Relaxed structures: ReMoO6

The Mo and Re atoms of ReMoO6 were arranged in different patterns on the sites that they share. All patterns used one cell of 16 atoms with 4 of these sites, and the atoms and the lattice relaxed.

ReMoO6 (P4/mmm), relaxed in LDA:
{"group": "P4/mmm", "cell": {"a": 5.293, "c": 3.742}, "sites": [["Mo", "1a", 0, 0, 0], ["O", "1b", 0, 0, 0.5], ["O", "1d", 0.5, 0.5, 0.5], ["O", "4j", 0.253, 0.253, 0], ["Re", "1c", 0.5, 0.5, 0]]}
